ScInS2 (P63/mmc)

The starting structure is a calculated one, made by putting other elements into a structure from the Materials Project or the Crystallography Open Database and relaxing it with the learned potential PET-OMat.

Method
We optimised the atoms and lattice with plane-wave HSE06 in our DFT code, keeping the symmetry. We then ran the hybrid DD-r2SCANH+SOC (our DFT code) on the result. For comparison we relaxed it with r2SCAN (our DFT code) and r2SCAN+rVV10+SOC (our DFT code).

Computing times, on virtual CPUs of a shared AMD EPYC server
Method | k-points | One run
HSE06 (our DFT code) | 8×8×2 | 70 s on 2 CPUs
HSE06 (VASP) | 4×4×1 | not given
r2SCAN (our DFT code) | 8×8×2 | 19 s on 1 CPU
MGGAC (VASP) | 8×8×2 | not given
r2SCAN+rVV10+SOC (our DFT code) | 8×8×2 | 31 s on 2 CPUs
DD-r2SCANH+SOC (our DFT code) | 5×5×1 | 2.3 min on 2 CPUs
One run is the wall time to compute the 8-atom cell from scratch, at fixed geometry with those k-points, plus any analysis of its bands, orbitals and charges, which differs between methods. One run of DD-r2SCANH+SOC (our DFT code) leaves out the run for its permittivity. Semilocal runs correct the energies, forces and stresses of HSE06 (VASP) for a coarse k-mesh, and a single run's time leaves them out.

The formation energy's elemental references include the S8 molecule. DD-r2SCANH is a dielectric-dependent global hybrid on r2SCAN, whose share of exact exchange is 1/ε∞. By the cell's electronic permittivity in r2SCAN, 1/ε∞ is 10.4%.

Structure
data_ScInS2
_symmetry_space_group_name_H-M 'P63/mmc'
_symmetry_Int_Tables_number 194
_cell_length_a 3.738
_cell_length_b 3.738
_cell_length_c 14.942
_cell_angle_alpha 90
_cell_angle_beta 90
_cell_angle_gamma 120
loop_
_atom_site_label
_atom_site_fract_x
_atom_site_fract_y
_atom_site_fract_z
S1 0.6667 0.3333 0.0958
Sc1 0 0 0
In1 0.3333 0.6667 0.25

Sc has 6 S at 2.59 Å; In has 6 S at 3.16 Å.

Properties
Property | HSE06 | r2SCAN | r2SCAN+rVV10+SOC | DD-r2SCANH+SOC
Band gap (eV) | 0.94 | 0.67 | 0.57 | 1.08
Formation energy (eV/atom) | −1.474 | −1.536 | −1.585 | n/a
Volume per atom (Å³) | 22.60 | 22.52 | 22.12 | n/a
Harmonic-mean electron mass (m_e) | 0.402 | 0.414 | 0.416 | n/a
Harmonic-mean hole mass (m_e) | 0.29 | 0.30 | 0.29 | n/a

In HSE06 the gap is indirect; the valence edge is mainly S p and In s. PBEsol in the program GPAW disagrees on the band gap, giving 0.26 eV.

Stability
At 0 K, the machine-learned potential PET-OMAD-S finds no imaginary vibration in a supercell of 32 atoms.